CsRbK2I4 (P2/m)

CsRbK2I4 was derived from CsRbK2Cl4 (P2/m) by replacing Cl by I.

How was it computed?
Structure relaxed by r2SCAN in our DFT code. Relaxed separately: the hybrid HSE06 (our DFT code) and PBEsol (our DFT code).

Computing times, on virtual CPUs of a shared AMD EPYC server
Method | k-points | One run
r2SCAN (our DFT code) | 4×6×4 | 2 min on 1 CPU
PBEsol (our DFT code) | 4×6×4 | 66 s on 1 CPU
TPSS (VASP) | 4×6×4 | not given
DSH (VASP) | 2×3×2 | not given
HSE06 (our DFT code) | 2×4×2 | 2.2 min on 2 CPUs
One run is the wall time to compute the 8-atom cell from scratch, at fixed geometry with those k-points, plus any analysis of its bands, orbitals and charges, which differs between methods. One run of DSH (VASP) leaves out the run for its permittivity. Semilocal runs correct the energies, forces and stresses of HSE06 (our DFT code) for a coarse k-mesh, and a single run's time leaves them out.

Spin-orbit coupling is left out of the properties listed below, though the crystal holds I. The formation energy's elemental references include the I2 molecule. The HSE06 k-mesh is coarse, which can put its gap about 0.05 eV off.

Where are the atoms?
data_CsRbK2I4
_symmetry_space_group_name_H-M 'P2/m'
_symmetry_Int_Tables_number 10
_cell_length_a 8.984
_cell_length_b 5.178
_cell_length_c 9.034
_cell_angle_alpha 90
_cell_angle_beta 109.3
_cell_angle_gamma 90
loop_
_atom_site_label
_atom_site_fract_x
_atom_site_fract_y
_atom_site_fract_z
I1 0.2511 0 0.7339
I2 0.2637 0.5 0.2715
K1 0 0.5 0.5
K2 0.5 0 0.5
Rb1 0.5 0.5 0
Cs1 0 0 0

Cs has 6 I at 3.80 to 3.81 Å; K has 6 I at 3.55 to 3.62 Å; Rb has 6 I at 3.73 to 3.74 Å.

What does the calculation predict?
Property | r2SCAN | HSE06 | PBEsol
Band gap (eV) | 4.45 | 4.80 | 3.80
Formation energy (eV/atom) | −1.843 | −1.709 | −1.647
Volume per atom (Å³) | 49.58 | 50.47 | 47.42
Mean static permittivity | 5.1 | n/a | n/a
Bulk modulus (GPa) | n/a | 10 | 11
Harmonic-mean electron mass (m_e) | 0.349 | 0.346 | 0.326

In r2SCAN the gap is direct; the valence edge is mainly I p. The hybrid DSH in the program VASP disagrees on the band gap, giving 6.56 eV.

What is known of its stability?
At 0 K, r2SCAN finds no imaginary vibration at the zone centre, though PBEsol finds a vibration that is very soft or unstable.